Relaxed structures from a DFT study of Ge on Ce's site in CeO2 (Fm-3m)

They can include metastable forms and reference structures, such as a clean host or a free molecule. Learned potentials proposed many of the starting structures, and made any amorphous part.

A periodic cell (Ce19GeO40, charge +4), relaxed in DD-RSH-CAM:
60
Lattice="-2.7188 5.4377 8.1565 8.1565 5.4377 2.7188 -8.1565 5.4377 -2.7188" pbc="T T T"
O -4.203 4.016 -1.273
O -4.113 6.728 -1.326
Ce -2.797 8.108 0
Ce -2.688 2.72 0.053
Ce -5.284 5.433 0.171
O -1.39 9.547 1.333
O -4.063 4.092 1.431
O 1.398 4.071 1.426
O -6.836 6.764 1.373
O -4.09 6.771 1.434
O -1.394 6.778 1.352
O 4.141 6.778 1.401
O 1.362 6.853 1.371
O -4.101 9.502 1.352
O -1.384 4.029 1.496
O 1.781 2.731 1.769
Ge 7.39 5.333 2.794
Ce -2.713 5.442 2.813
Ce 2.804 5.449 2.802
Ce -0.066 8.042 2.782
Ce -5.451 8.186 2.754
Ce -2.737 10.827 2.813
Ce -0.139 2.769 2.936
O 1.371 9.491 3.719
O -1.309 6.753 4.026
O 7.017 6.637 4.056
O 1.418 6.794 4.118
O 4.176 6.783 4.119
O -6.781 9.47 4.13
O -4.083 9.537 4.092
O -1.364 9.461 4.12
O -4.067 12.244 4.122
O -1.412 12.219 4.095
O 1.343 4.107 4.154
O -4.047 6.814 4.186
O -1.368 4.054 4.314
O -9.465 9.668 4.412
Ce 2.792 8.114 5.443
Ce -0.029 10.89 5.395
Ce 0.07 5.503 5.495
Ce -2.661 8.141 5.502
Ce -5.467 10.831 5.47
Ce -2.794 13.565 5.489
O -9.876 10.286 5.632
O -1.136 7.036 6.627
O 1.382 9.508 6.609
O 1.467 6.774 6.823
O -1.373 9.659 6.836
O -4.104 12.19 6.826
O 1.36 12.21 6.835
O -1.365 12.328 6.781
O -4.115 9.436 6.858
O 4.078 9.505 6.872
O -4.009 6.6 6.985
Ce 0.142 8.217 7.942
Ce -2.772 10.941 8.118
Ce 2.752 10.866 8.154
Ce 0.125 13.459 8.154
O 1.443 9.521 9.43
O 4.125 9.521 9.666

A periodic cell (Ce19GeO40, charge +3, net moment 1 μB), relaxed in DD-RSH-CAM:
60
Lattice="-2.7188 5.4377 8.1565 8.1565 5.4377 2.7188 -8.1565 5.4377 -2.7188" pbc="T T T"
O -4.221 6.901 -1.276
Ce -2.67 2.722 0.043
Ce -5.336 5.307 0.11
Ce -2.759 8.087 0.058
O -1.148 9.788 1.034
O -6.784 6.851 1.073
O 1.362 3.867 1.352
O -4.057 4.007 1.355
O 4.069 4.222 1.398
O -1.345 4.295 1.395
O 1.382 6.639 1.368
O -3.973 9.434 1.392
O -4.062 6.712 1.46
O -1.355 7.003 1.458
O 1.598 9.311 1.593
Ce 2.746 5.46 2.735
Ce -5.433 8.163 2.696
Ce 0.093 8.182 2.725
Ce -2.687 10.961 2.661
Ce -0.095 2.811 2.782
Ce -2.688 5.485 2.796
O -1.408 9.485 3.892
O 4.043 6.731 4.038
O 1.414 4.17 4.123
O 1.349 6.847 4.083
O -4.085 6.914 4.145
O -6.931 9.486 4.092
O -4.145 9.581 4.102
O -4.06 12.289 4.053
O -1.293 4.032 4.158
O 1.371 9.567 4.211
O -9.87 9.698 4.215
O -1.357 12.189 4.164
O -1.36 6.763 4.312
O 6.659 7.08 4.286
Ce -2.744 8.3 5.312
Ce 0.099 5.425 5.406
Ce 0.006 10.924 5.403
Ce -2.74 13.515 5.428
Ce 2.747 8.152 5.458
Ce -5.476 10.86 5.455
O 1.381 12.209 6.648
O -1.288 9.581 6.703
O 1.342 6.794 6.808
O -4.005 9.315 6.82
O -6.676 9.62 6.811
O 4.136 9.604 6.754
O -4.128 12.056 6.83
O -1.363 12.353 6.839
O -3.952 6.408 6.936
O 1.445 9.525 6.868
O -1.362 6.876 7.282
Ce 2.726 10.93 8.09
Ce 0.203 8.374 8.207
Ce -2.694 10.858 8.153
Ce -0.005 13.602 8.227
O -1.786 6.404 8.401
O 3.919 9.288 9.391
O 1.433 12.358 9.438
Ge 4.98 10.414 10.405

A periodic cell (Ce19GeO40, charge +2), relaxed in DD-RSH-CAM:
60
Lattice="-2.7188 5.4377 8.1565 8.1565 5.4377 2.7188 -8.1565 5.4377 -2.7188" pbc="T T T"
O -4.234 6.89 -1.271
Ce -2.679 2.713 0.048
Ce -2.749 8.131 0.021
Ce -5.337 5.309 0.106
O -6.78 6.85 1.046
O -1.083 9.877 1.05
O 1.354 3.847 1.365
O -4.062 4.004 1.358
O 4.05 4.182 1.394
O -1.349 4.328 1.408
O 1.374 6.612 1.395
O -1.355 7.05 1.427
O -3.941 9.436 1.398
O -4.067 6.716 1.472
O 1.618 9.279 1.613
Ce 2.739 5.435 2.747
Ce -5.423 8.165 2.716
Ce 0.085 8.18 2.747
Ce -2.677 10.961 2.685
Ce -0.093 2.816 2.794
Ce -2.696 5.504 2.797
O -1.405 9.477 3.922
O 4.023 6.72 4.044
O 1.427 4.163 4.139
O 1.332 6.859 4.115
O -6.939 9.465 4.107
O -4.157 9.565 4.112
O -4.028 12.286 4.056
O -1.3 4.033 4.172
O -1.364 6.755 4.232
O -4.084 6.902 4.168
O 1.372 9.574 4.229
O -9.836 9.699 4.194
O -1.346 12.191 4.192
O 6.618 7.116 4.324
Ce -2.729 8.231 5.391
Ce 0.003 10.913 5.417
Ce 0.05 5.442 5.474
Ce 2.742 8.139 5.473
Ce -5.454 10.843 5.452
Ce -2.742 13.547 5.458
O 1.388 12.182 6.646
O -1.309 9.64 6.734
O 1.405 6.752 6.83
O -4.004 9.323 6.838
O -6.663 9.608 6.821
O 4.117 9.598 6.771
O -4.127 12.084 6.821
O -3.964 6.46 6.923
O 1.411 9.472 6.884
O -1.368 12.38 6.87
O -1.321 6.899 6.96
Ce 2.714 10.884 8.122
Ce 0.106 8.271 8.177
Ce -2.694 10.872 8.164
Ce -0.004 13.598 8.238
O -1.723 6.461 8.267
O 3.963 9.354 9.436
O 1.425 12.338 9.448
Ge 5.107 10.56 10.459

A periodic cell (Ce19GeO40, charge +1, net moment 1 μB), relaxed in DD-RSH-CAM:
60
Lattice="-2.7188 5.4377 8.1565 8.1565 5.4377 2.7188 -8.1565 5.4377 -2.7188" pbc="T T T"
O -7.074 6.438 -1.641
O -4.195 6.907 -1.277
Ce -2.72 8.179 -0.059
Ge 0.007 0.024 0.002
Ce -2.721 2.732 0.04
Ce 0.016 5.446 0.015
Ce -5.397 5.475 0.049
O -1.017 9.879 1.085
O -6.753 6.893 1.214
O 1.316 3.854 1.343
O -4.096 4.025 1.294
O -1.347 7.042 1.331
O 3.999 4.19 1.386
O -1.355 4.308 1.406
O 1.418 6.637 1.388
O -3.898 9.446 1.384
O -4.088 6.732 1.458
O 1.539 9.273 1.533
Ce -0.056 2.731 2.746
Ce 2.724 5.401 2.729
Ce -2.738 5.455 2.738
Ce -5.413 8.188 2.72
Ce -2.716 10.959 2.707
Ce -0.06 8.101 2.777
O -1.403 6.691 4.001
O 3.951 6.724 4.046
O -6.927 9.421 4.047
O -1.427 9.409 3.964
O -3.992 12.321 4.047
O 1.468 4.165 4.091
O 1.253 6.88 4.134
O -4.174 9.603 4.079
O 1.351 9.594 4.126
O -1.295 3.98 4.235
O -4.103 6.882 4.239
O -1.31 12.117 4.16
O 6.529 7.132 4.344
O -9.784 9.869 4.431
Ce -2.692 8.155 5.449
Ce 2.716 8.158 5.434
Ce -5.439 10.834 5.442
Ce 0.019 10.896 5.413
Ce -2.753 13.579 5.443
Ce 0.006 5.505 5.472
O -1.09 7.125 6.538
O 4.103 9.6 6.693
O 1.369 12.16 6.699
O 1.477 6.698 6.843
O -4.049 9.288 6.829
O 1.388 9.435 6.847
O -6.761 9.613 6.777
O -1.352 9.74 6.776
O -4.092 12.021 6.797
O -1.352 12.463 6.831
O -3.763 6.456 7.098
Ce -0.006 8.173 8.116
Ce 0.095 13.53 8.117
Ce 2.749 10.808 8.161
O 3.837 9.204 9.262
O 1.523 12.333 9.428

A periodic cell (Ce19GeO40), relaxed in DD-RSH-CAM:
60
Lattice="-2.7188 5.4377 8.1565 8.1565 5.4377 2.7188 -8.1565 5.4377 -2.7188" pbc="T T T"
O -7.085 6.437 -1.662
O -4.218 6.902 -1.291
Ce -2.745 8.159 -0.051
Ge 0.002 0.001 0.001
Ce -2.708 2.724 0.03
Ce -5.453 5.373 -0.006
Ce 0.001 5.439 0
O -1.054 9.879 1.071
O -6.771 6.885 1.202
O 1.306 3.826 1.345
O -4.114 3.988 1.276
O -1.343 7.05 1.306
O 3.984 4.195 1.401
O -1.369 4.306 1.388
O 1.388 6.571 1.371
O -3.919 9.429 1.386
O -4.094 6.716 1.461
O 1.63 9.185 1.627
Ce -0.052 2.718 2.746
Ce 2.723 5.403 2.737
Ce -2.736 5.475 2.722
Ce -5.436 8.157 2.719
Ce 0.029 8.153 2.71
Ce -2.711 10.942 2.703
O -1.427 9.413 3.937
O -1.399 6.682 3.984
O -3.994 12.327 4.042
O 1.46 4.161 4.095
O 3.964 6.699 4.053
O 1.277 6.889 4.116
O -6.954 9.429 4.053
O -4.178 9.599 4.063
O -1.292 3.975 4.219
O -4.104 6.886 4.237
O 1.332 9.616 4.194
O -1.318 12.119 4.174
O 6.532 7.129 4.347
O -9.817 9.876 4.371
Ce -2.666 8.155 5.413
Ce 2.719 8.158 5.439
Ce -5.439 10.841 5.42
Ce 0.019 10.912 5.436
Ce -2.747 13.591 5.449
Ce -0.005 5.504 5.454
O -1.091 7.128 6.528
O 4.105 9.616 6.683
O 1.376 12.153 6.698
O 1.475 6.699 6.825
O -4.024 9.265 6.813
O -6.701 9.633 6.757
O -1.348 9.743 6.77
O -4.105 12.009 6.787
O 1.397 9.426 6.882
O -1.373 12.488 6.851
O -3.784 6.437 7.101
Ce -0.01 8.161 8.128
Ce 2.736 10.81 8.163
Ce 0.027 13.597 8.209
O 3.811 9.186 9.251
O 1.502 12.339 9.449

A periodic cell (Ce19GeO40, charge -1, net moment 1 μB), relaxed in DD-RSH-CAM:
60
Lattice="-2.7188 5.4377 8.1565 8.1565 5.4377 2.7188 -8.1565 5.4377 -2.7188" pbc="T T T"
O -6.667 6.94 -1.206
Ce -2.769 2.764 -0.002
Ce -5.485 5.438 -0.02
Ce -2.769 8.113 -0.003
O -1.387 4.058 1.342
O 1.329 4.115 1.343
O -1.387 6.819 1.342
O 1.328 6.76 1.344
O -1.39 9.597 1.28
O -4.095 4.071 1.372
O 4.052 4.072 1.369
O -6.82 6.79 1.416
O -4.095 6.805 1.373
O 4.052 6.804 1.369
O -4.1 9.511 1.372
O 1.49 9.373 1.513
Ce 0.049 2.709 2.699
Ce -2.721 5.438 2.727
Ce 2.702 5.438 2.709
Ge 7.418 5.439 2.722
Ce -5.449 8.16 2.734
Ce 0.049 8.167 2.699
Ce -2.765 10.876 2.754
O -9.379 9.379 3.927
O -1.387 4.096 4.027
O 6.767 6.719 3.999
O -1.386 6.78 4.027
O 1.352 4.062 4.057
O -4.1 6.799 4.117
O 1.353 6.815 4.057
O 4.056 6.802 4.09
O -6.746 9.524 4.083
O -4.061 9.524 4.068
O -1.365 9.505 4.055
O 1.336 9.524 4.135
O -4.061 12.227 4.068
O -1.365 12.247 4.056
Ce -2.66 8.132 5.445
Ce -5.425 10.876 5.431
Ce -0.006 10.876 5.443
Ce -2.66 13.62 5.445
Ce -0.035 5.438 5.457
Ce 2.708 8.154 5.453
O -1.223 6.934 6.645
O 1.41 6.789 6.802
O -6.759 9.533 6.794
O -4.076 9.487 6.786
O -1.378 9.548 6.792
O 1.348 9.521 6.81
O 4.056 9.514 6.836
O -6.759 12.219 6.793
O -1.378 12.203 6.792
O 1.347 12.23 6.811
O -4.077 12.265 6.787
O -4.112 6.716 6.883
Ce -2.726 10.876 8.144
Ce 2.661 10.876 8.131
Ce -0.04 8.115 8.155
Ce -0.041 13.636 8.156
O 4.045 9.598 9.601

A periodic cell (Ce19GeO40, charge -2), relaxed in DD-RSH-CAM:
60
Lattice="-2.7188 5.4377 8.1565 8.1565 5.4377 2.7188 -8.1565 5.4377 -2.7188" pbc="T T T"
O -6.669 6.937 -1.206
Ce -2.745 2.724 -0.006
Ce -5.468 5.438 -0.017
Ce -2.743 8.155 -0.006
O -1.385 4.074 1.332
O -1.383 6.801 1.331
O -4.096 4.07 1.357
O 1.319 4.11 1.352
O 4.026 4.081 1.379
O -6.814 6.788 1.42
O -4.095 6.807 1.36
O 1.319 6.765 1.351
O 4.029 6.796 1.378
O -4.125 9.521 1.365
O -1.438 9.516 1.366
O 1.49 9.376 1.515
Ce 0.016 2.701 2.703
Ce -2.73 5.438 2.709
Ce 2.687 5.439 2.717
Ge 7.697 5.451 2.719
Ce -5.449 8.157 2.729
Ce 0.015 8.176 2.701
Ce -2.737 10.874 2.725
O -9.384 9.379 3.924
O -1.395 4.094 4.018
O -1.393 6.783 4.018
O 1.335 4.064 4.068
O -4.097 6.792 4.083
O 1.337 6.813 4.067
O 4.035 6.794 4.085
O 6.725 6.795 4.078
O -6.749 9.527 4.08
O -4.061 9.514 4.068
O -1.356 9.514 4.091
O 1.341 9.527 4.141
O -4.063 12.237 4.068
O -1.355 12.239 4.088
Ce -0.035 5.438 5.447
Ce -2.687 8.134 5.445
Ce 2.707 8.156 5.447
Ce -5.421 10.876 5.429
Ce -2.689 13.619 5.446
Ce -0.005 10.876 5.457
O -1.23 6.933 6.644
O -4.153 6.791 6.804
O 1.405 6.786 6.799
O -6.753 9.531 6.781
O -4.066 9.505 6.785
O -1.373 9.544 6.81
O 1.351 9.512 6.82
O 4.059 9.52 6.798
O -6.754 12.222 6.781
O -4.066 12.243 6.786
O -1.373 12.206 6.809
O 1.349 12.238 6.819
Ce -2.729 10.875 8.147
Ce -0.031 8.123 8.161
Ce 2.688 10.874 8.164
Ce -0.032 13.628 8.16
O 3.999 9.518 9.516

A periodic cell (Ce19GeO40, charge +1, net moment 1 μB), relaxed in DD-RSH-CAM:
60
Lattice="-2.7188 5.4377 8.1565 8.1565 5.4377 2.7188 -8.1565 5.4377 -2.7188" pbc="T T T"
O -7.422 6.38 -1.739
O -4.323 6.885 -1.298
Ce -2.672 2.717 0.021
Ce 0.001 5.443 0.016
Ce -2.757 8.137 -0.037
Ce -5.383 5.333 0.085
O -1.182 9.765 1.01
O -6.76 6.896 1.196
O -4.08 3.993 1.306
O -1.328 7.012 1.331
O 1.327 3.838 1.351
O 4.008 4.201 1.392
O -1.366 4.272 1.42
O 1.397 6.588 1.391
O -3.956 9.42 1.395
O -4.069 6.707 1.46
O 1.625 9.245 1.61
Ce 2.756 5.407 2.748
Ce 0.07 8.146 2.709
Ce -5.424 8.168 2.732
Ce -2.707 10.927 2.721
Ce -0.052 2.806 2.819
Ce -2.701 5.5 2.752
O -1.398 9.446 3.923
O -1.348 6.724 4.013
O -3.99 12.324 4.049
O 1.447 4.18 4.111
O 4.073 6.712 4.063
O 1.337 6.891 4.115
O -6.962 9.462 4.085
O -4.161 9.612 4.081
O -1.294 4.02 4.237
O -4.07 6.908 4.214
O 1.365 9.614 4.208
O -1.331 12.168 4.164
O 6.731 7.029 4.265
O -9.88 9.859 4.344
Ce -2.629 8.183 5.403
Ce -5.453 10.839 5.424
Ce 0.026 10.947 5.42
Ce 0.014 5.544 5.479
Ce 2.753 8.155 5.454
Ce -2.754 13.594 5.463
O -1.105 7.127 6.579
O 4.113 9.625 6.702
O 1.383 12.176 6.7
O 1.489 6.739 6.824
O -3.986 9.252 6.835
O -6.663 9.613 6.806
O -1.323 9.765 6.76
O -4.145 12.008 6.805
O 1.407 9.454 6.87
O -1.382 12.488 6.863
O -3.905 6.397 7.01
Ce 0.034 8.247 8.092
Ce 2.741 10.84 8.148
Ce 0.025 13.598 8.228
O 3.829 9.203 9.282
O 1.474 12.347 9.461
Ge 5.211 10.723 10.731

A periodic cell (Ce19GeO40, charge +3, atomic moments summing to 0.9 μB), relaxed in r2SCAN:
60
Lattice="-2.7188 5.4377 8.1565 8.1565 5.4377 2.7188 -8.1565 5.4377 -2.7188" pbc="T T T"
O -4.221 6.849 -1.316
Ce -2.656 2.7 0.049
Ce -2.757 8.091 0.033
Ce -5.357 5.326 0.07
O -6.804 6.811 1.125
O -1.146 9.741 1.077
O 1.381 3.942 1.364
O -4.043 4.03 1.376
O -1.34 4.219 1.388
O 4.099 4.167 1.391
O -4.07 6.737 1.417
O 1.377 6.722 1.359
O -4.004 9.465 1.38
O -1.357 6.928 1.455
O 1.547 9.409 1.533
Ce 2.744 5.454 2.732
Ce -5.441 8.166 2.698
Ce 0.078 8.191 2.721
Ce -2.681 10.937 2.676
Ce -0.082 2.799 2.771
Ce -2.698 5.476 2.779
O -1.381 9.529 3.941
O 1.381 4.117 4.11
O 1.383 6.805 4.071
O 4.088 6.76 4.06
O -4.076 6.878 4.127
O -6.896 9.53 4.09
O -4.117 9.559 4.084
O -1.376 12.239 4.135
O -4.099 12.25 4.082
O -1.329 4.08 4.152
O 6.755 6.996 4.23
O 1.369 9.523 4.168
O -9.82 9.692 4.226
O -1.332 6.819 4.3
Ce 0.057 5.427 5.428
Ce 2.741 8.152 5.449
Ce -2.743 8.257 5.369
Ce 0.001 10.92 5.399
Ce -2.756 13.537 5.427
Ce -5.467 10.863 5.451
O -1.307 9.519 6.725
O 1.356 12.267 6.702
O 1.303 6.834 6.799
O -4.026 9.392 6.8
O -6.698 9.547 6.816
O 1.413 9.579 6.824
O 4.114 9.562 6.777
O -4.137 12.124 6.845
O -1.372 12.294 6.819
O -3.904 6.47 6.933
O -1.362 6.849 7.263
Ce 2.723 10.927 8.108
Ce 0.176 8.359 8.186
Ce -2.698 10.869 8.161
Ce -0.01 13.608 8.216
O -1.763 6.4 8.455
O 3.945 9.346 9.412
O 1.426 12.296 9.477
Ge 5.026 10.45 10.464
